FeNi3S4 (P-43m)

This crystal was derived from CrNi3S4 (P-43m) by replacing Cr by Fe.

PBEsol: plane-wave DFT (VASP), gave the structure
PET-OMat-S: machine-learned potential, relaxed for itself

Computing times, on virtual CPUs of a shared Intel Xeon server
Method | k-points | One run
PBEsol (VASP) | 7×7×7 | not given
r2SCAN (VASP) | 7×7×7 | not given
TASK (VASP) | 7×7×7 | not given
HSEsol (VASP) | 4×4×4 | not given
PET-OMat-S | n/a | under 1 s on 1 CPU
PBEsol+DMFT (w2dynamics) | 10×10×10 | 9.5 min on 8 CPUs
One run is the wall time to compute the 8-atom cell from scratch, at fixed geometry with those k-points, plus any analysis of its bands, orbitals and charges, which differs between methods. DMFT's k-points and times are for primitive cells, which can have fewer atoms, and one run covers its bands and all the iterations of its loop.

The formation energy's elemental references include the S8 molecule. The density of states is a broadened average over interpolated bands, and can be 20% or more from the value at the Fermi level itself. Bulk FeNi3S4 was computed with parallel spins. At its relaxed geometry under PBEsol, the lower of two antiparallel starts ends within 15 meV per magnetic atom, so the true order is left open.

The crystal is cubic (P-43m). Its primitive cell in extended XYZ format, in Å:
8
Lattice="5.0385 0 0 0 5.0385 0 0 0 5.0385" pbc="T T T"
S 1.275 1.275 1.275
S 1.275 3.764 3.764
S 3.764 3.764 1.275
S 3.764 1.275 3.764
Fe 2.519 2.519 2.519
Ni 0 2.519 2.519
Ni 2.519 0 2.519
Ni 2.519 2.519 0

Property | Method and value
Formation energy (eV/atom) | PBEsol gives −0.497, PET-OMat-S gives −0.417
Spin moment per atom (μB) | PBEsol gives 0.06
Volume per atom (Å³) | PBEsol gives 15.99, PET-OMat-S gives 16.93
Bulk modulus (GPa) | PBEsol gives 55, PET-OMat-S gives 47
Density of states at E_F (states/eV per atom) | PBEsol gives 0.58
Shear modulus (GPa) | PBEsol gives 28, PET-OMat-S gives 19
Debye temperature from elasticity (K) | PBEsol gives 324, PET-OMat-S gives 270
Highest phonon at Γ (cm⁻¹) | PBEsol gives 405, PET-OMat-S gives 376

It has no band gap in PBEsol, and the states at the Fermi level are mainly Ni d and Fe d. The hybrid HSE06 in the program VASP has no result, as it failed a test of convergence. Dynamical mean-field theory (PBEsol+DMFT in w2dynamics; U = 6.6 eV and J = 0.82 eV on Fe d; U = 8.5 eV and J = 0.93 eV on Ni d; a static U of 3 eV on S p) describes the paramagnet at 600 K. Such results depend on U and J, and some true Mott insulators stay metals. The paramagnet is a Fermi liquid. It has a mass enhancement of 1.5 and no large unscreened d moment.

At 0 K, PBEsol finds no imaginary vibration at the zone centre.